Computed properties of LaOs3Pb2 (P6/mmm)

LaOs3Pb2 was modelled from LaRu3Pb2 (P6/mmm; itself made from LaRu3Si2 by substitution) by replacing Ru by Os.

Method
Structure relaxed by PBE in the program VASP. Also run on that structure: r2SCAN (VASP). Relaxed separately: the machine-learned potential PET-OMat-S.

Computing times, on virtual CPUs of a shared server
Method | k-points | One run
PBE (VASP) | 7×7×8 | 3.8 min on 4 CPUs
r2SCAN (VASP) | 7×7×8 | 6.8 min on 4 CPUs
PET-OMat-S | n/a | under 1 s on 1 CPU
One run is the wall time to compute the 6-atom cell from scratch, at fixed geometry with those k-points, plus any analysis of its bands, orbitals and charges, which differs between methods.

A machine-learned potential finds that this structure, once disturbed, distorts and gains at least 121 meV per atom. The density of states is a broadened average over interpolated bands, and can be 20% or more from the value at the Fermi level itself. The spins were started parallel, and another order may lie lower.

Structure
data_LaOs3Pb2
_symmetry_space_group_name_H-M 'P6/mmm'
_symmetry_Int_Tables_number 191
_cell_length_a 5.805
_cell_length_b 5.805
_cell_length_c 4.413
_cell_angle_alpha 90
_cell_angle_beta 90
_cell_angle_gamma 120
loop_
_atom_site_label
_atom_site_fract_x
_atom_site_fract_y
_atom_site_fract_z
Os1 0 0.5 0.5
La1 0 0 0
Pb1 0.3333 0.6667 0

Stability
At 0 K, PET-OMat-S finds it unstable, with imaginary vibration at the zone centre (down to 90i cm⁻¹). In PBE it is unstable against its elements.

Properties
Property | PBE | PET-OMat-S | r2SCAN
Formation energy (eV/atom) | 0.626 | 0.595 | n/a
Spin moment per atom (μB) | 0.05 | n/a | 0.35
Volume per atom (Å³) | 21.46 | 21.37 | n/a
Bulk modulus (GPa) | n/a | 139 | n/a
Density of states at E_F (states/eV per atom) | 1.29 | n/a | 0.89

It has no band gap in PBE, and the states at the Fermi level are mainly Os d. With 9×9×11 k-points in place of 7×7×8, PBE gives a spin moment per atom of 0.10 μB. Local-orbital PBE in the program CP2K disagrees on the formation energy, giving 0.797 eV/atom.